Relaxed structures: TaIr

In TaIr, one Ta atom in 12 (site 2 of 2) was replaced by Cu or Pt. All runs used one cell of 24 atoms, in which the atoms and the lattice relaxed.

Cu substituting for Ta (site 2 of 2) in TaIr (Pmma), 1 in 12, relaxed in r2SCAN:
24
Lattice="0.0557 2.8605 4.7976 0.0557 -2.8605 4.7976 13.6834 0 0.1591" pbc="T T T"
Ta 3.457 0 0.361
Ta 8.016 0 1.666
Ta 12.656 0 1.781
Ir 3.389 -1.423 2.698
Ir 3.389 1.423 2.698
Cu 1.202 0 3.271
Ta 5.726 0 3.311
Ir 8.011 -1.431 4.063
Ir 12.627 -1.435 4.073
Ir 8.011 1.431 4.063
Ir 12.627 1.435 4.073
Ta 10.277 0 4.645
Ta 3.459 0 5.071
Ir 1.2 -1.428 5.601
Ir 1.2 1.428 5.601
Ir 5.757 -1.423 5.728
Ir 5.757 1.423 5.728
Ta 12.566 0 6.431
Ta 8.087 0 6.488
Ir 10.384 -1.439 7.089
Ir 10.384 1.439 7.089
Ta 1.235 0 7.987
Ta 5.74 0 8.092
Ta 10.382 0 9.444

Cu substituting for Ta (site 2 of 2) in TaIr (Pmma), 1 in 12, relaxed in PBEsol:
24
Lattice="0.0387 2.8413 4.7834 0.0387 -2.8413 4.7834 13.6208 0 0.1108" pbc="T T T"
Ta 3.433 0 0.302
Ta 7.976 0 1.631
Ta 12.581 0 1.737
Ir 3.372 -1.41 2.643
Ir 3.372 1.41 2.643
Cu 1.186 0 3.254
Ta 5.688 0 3.271
Ir 7.962 -1.42 4.025
Ir 12.558 -1.422 4.033
Ir 7.962 1.42 4.025
Ir 12.558 1.422 4.033
Ta 10.231 0 4.628
Ta 3.414 0 5.01
Ir 1.173 -1.419 5.59
Ir 1.173 1.419 5.59
Ir 5.712 -1.414 5.679
Ir 5.712 1.414 5.679
Ta 8.021 0 6.442
Ta 12.491 0 6.397
Ir 10.304 -1.43 7.053
Ir 10.304 1.43 7.053
Ta 1.207 0 7.966
Ta 5.681 0 8.043
Ta 10.308 0 9.404

Cu substituting for Ta (site 2 of 2) in TaIr (Pmma), 1 in 12, relaxed in HSE06 (doubtful: this method may have relaxed the cell to another structure than the given one):
24
Lattice="0.2486 2.8922 4.7324 0.2486 -2.8922 4.7324 13.7369 0 0.7064" pbc="T T T"
Ta 3.511 0 0.658
Ta 8.087 0 1.919
Ta 12.899 0 2.347
Ir 3.48 -1.438 2.984
Ir 3.48 1.438 2.984
Cu 1.283 0 3.198
Ta 5.921 0 3.526
Ir 8.206 -1.447 4.247
Ir 8.206 1.447 4.247
Ir 12.684 -1.473 4.625
Ir 12.684 1.473 4.625
Ta 10.394 0 4.847
Ta 3.781 0 5.335
Ir 1.481 -1.43 5.454
Ir 1.481 1.43 5.454
Ir 5.998 -1.449 5.922
Ir 5.998 1.449 5.922
Ta 8.329 0 6.669
Ta 13.009 0 6.908
Ir 10.798 -1.459 7.211
Ir 10.798 1.459 7.211
Ta 1.528 0 7.953
Ta 6.103 0 8.233
Ta 10.67 0 9.576

Pt substituting for Ta (site 2 of 2) in TaIr (Pmma), 1 in 12, relaxed in r2SCAN:
24
Lattice="-0.0044 2.8478 4.8181 -0.0044 -2.8478 4.8181 13.7482 0 -0.0124" pbc="T T T"
Ta 3.482 0 0.19
Ta 8.042 0 1.56
Ta 12.654 0 1.654
Ir 3.426 -1.408 2.566
Ir 3.426 1.408 2.566
Ta 5.711 0 3.229
Pt 1.168 0 3.263
Ir 8.001 -1.42 3.983
Ir 12.619 -1.422 3.99
Ir 8.001 1.42 3.983
Ir 12.619 1.422 3.99
Ta 10.299 0 4.579
Ta 3.378 0 4.995
Ir 1.125 -1.431 5.649
Ir 5.717 -1.414 5.649
Ir 1.125 1.431 5.649
Ir 5.717 1.414 5.649
Ta 8.03 0 6.417
Ta 12.54 0 6.415
Ir 10.319 -1.432 7.023
Ir 10.319 1.432 7.023
Ta 1.159 0 8.032
Ta 5.682 0 8.044
Ta 10.314 0 9.384

Pt substituting for Ta (site 2 of 2) in TaIr (Pmma), 1 in 12, relaxed in PBEsol:
24
Lattice="0.0001 2.8329 4.8012 0.0001 -2.8329 4.8012 13.6746 0 0.0003" pbc="T T T"
Ta 3.46 0 0.173
Ta 7.999 0 1.569
Ta 12.582 0 1.654
Ir 3.408 -1.401 2.545
Ir 3.408 1.401 2.545
Pt 1.164 0 3.246
Ta 5.69 0 3.21
Ir 7.962 -1.413 3.98
Ir 12.555 -1.413 3.993
Ir 7.962 1.413 3.98
Ir 12.555 1.413 3.993
Ta 10.248 0 4.599
Ta 3.374 0 4.959
Ir 1.128 -1.422 5.629
Ir 5.69 -1.406 5.627
Ir 1.128 1.422 5.629
Ir 5.69 1.406 5.627
Ta 7.992 0 6.405
Ta 12.481 0 6.409
Ir 10.271 -1.425 7.027
Ir 10.271 1.425 7.027
Ta 1.16 0 8.005
Ta 5.661 0 8.015
Ta 10.258 0 9.387

Pt substituting for Ta (site 2 of 2) in TaIr (Pmma), 1 in 12, relaxed in HSE06:
24
Lattice="-0.0242 2.8346 4.808 -0.0242 -2.8346 4.808 13.7538 0 -0.069" pbc="T T T"
Ta 3.479 0 0.193
Ta 8.053 0 1.499
Ta 12.656 0 1.599
Ir 3.417 -1.397 2.562
Ir 3.417 1.397 2.562
Ta 5.669 0 3.241
Pt 1.16 0 3.251
Ir 7.982 -1.41 3.929
Ir 12.62 -1.414 3.914
Ir 7.982 1.41 3.929
Ir 12.62 1.414 3.914
Ta 10.301 0 4.509
Ta 3.327 0 5.007
Ir 1.098 -1.427 5.629
Ir 5.702 -1.409 5.643
Ir 1.098 1.427 5.629
Ir 5.702 1.409 5.643
Ta 12.511 0 6.342
Ta 8.017 0 6.36
Ir 10.289 -1.431 6.95
Ir 10.289 1.431 6.95
Ta 1.119 0 7.999
Ta 5.643 0 8.026
Ta 10.314 0 9.284
